Relaxed structures: GeCrTe3

Biaxial strain was applied to a sheet of GeCrTe3 in its plane. Positive strain is tensile. Only the atoms relaxed in the strained cells.

A sheet of GeCrTe3, spin-polarized, relaxed in TPSS (VASP):
10
Lattice="6.8847 0 0 -3.4424 5.9623 0 0 0 16.4016" pbc="T T F"
Te 4.316 0 6.476
Te 1.284 2.224 6.476
Te -2.158 3.738 6.476
Ge 0 0 6.997
Cr 3.442 1.987 8.201
Cr 0 3.975 8.201
Ge 0 0 9.405
Te 2.568 0 9.925
Te -1.284 2.224 9.925
Te 2.158 3.738 9.925

A sheet of GeCrTe3, +1.2% biaxial strain in its plane, spin-polarized, relaxed in PBE (VASP):
10
Lattice="6.9875 0 0 -3.4938 6.0514 0 0 0 16.4016" pbc="T T F"
Te 4.392 0 6.498
Te 1.298 2.248 6.498
Te -2.196 3.804 6.498
Ge 0 0 6.994
Cr 3.494 2.017 8.201
Cr 0 4.034 8.201
Ge 0 0 9.408
Te 2.596 0 9.904
Te -1.298 2.248 9.904
Te 2.196 3.804 9.904

A sheet of GeCrTe3, +1.2% biaxial strain in its plane, spin-polarized, relaxed in TPSS (VASP):
10
Lattice="6.9674 0 0 -3.4837 6.034 0 0 0 16.4016" pbc="T T F"
Te 4.381 0 6.497
Te 1.293 2.24 6.497
Te -2.191 3.794 6.497
Ge 0 0 6.997
Cr 3.484 2.011 8.201
Cr 0 4.023 8.201
Ge 0 0 9.405
Te 2.586 0 9.904
Te -1.293 2.24 9.904
Te 2.191 3.794 9.904

A sheet of GeCrTe3, +2.4% biaxial strain in its plane, spin-polarized, relaxed in PBE (VASP):
10
Lattice="7.0704 0 0 -3.5352 6.1231 0 0 0 16.4016" pbc="T T F"
Te 4.457 0 6.519
Te 1.307 2.264 6.519
Te -2.228 3.86 6.519
Ge 0 0 6.993
Cr 3.535 2.041 8.201
Cr 0 4.082 8.201
Ge 0 0 9.408
Te 2.614 0 9.883
Te -1.307 2.264 9.883
Te 2.228 3.86 9.883

A sheet of GeCrTe3, +2.4% biaxial strain in its plane, spin-polarized, relaxed in TPSS (VASP):
10
Lattice="7.0501 0 0 -3.525 6.1055 0 0 0 16.4016" pbc="T T F"
Te 4.446 0 6.518
Te 1.302 2.255 6.518
Te -2.223 3.851 6.518
Ge 0 0 6.997
Cr 3.525 2.035 8.201
Cr 0 4.07 8.201
Ge 0 0 9.405
Te 2.604 0 9.883
Te -1.302 2.255 9.883
Te 2.223 3.851 9.883

A sheet of GeCrTe3, +3.6% biaxial strain in its plane, spin-polarized, relaxed in PBE (VASP):
10
Lattice="7.1532 0 0 -3.5766 6.1949 0 0 0 16.4016" pbc="T T F"
Te 4.521 0 6.539
Te 1.316 2.279 6.539
Te -2.261 3.916 6.539
Ge 0 0 6.993
Cr 3.577 2.065 8.201
Cr 0 4.13 8.201
Ge 0 0 9.408
Te 2.632 0 9.862
Te -1.316 2.279 9.862
Te 2.261 3.916 9.862

A sheet of GeCrTe3, +3.6% biaxial strain in its plane, spin-polarized, relaxed in TPSS (VASP):
10
Lattice="7.1327 0 0 -3.5663 6.1771 0 0 0 16.4016" pbc="T T F"
Te 4.511 0 6.538
Te 1.311 2.27 6.538
Te -2.256 3.907 6.538
Ge 0 0 6.997
Cr 3.566 2.059 8.201
Cr 0 4.118 8.201
Ge 0 0 9.405
Te 2.621 0 9.863
Te -1.311 2.27 9.863
Te 2.256 3.907 9.863
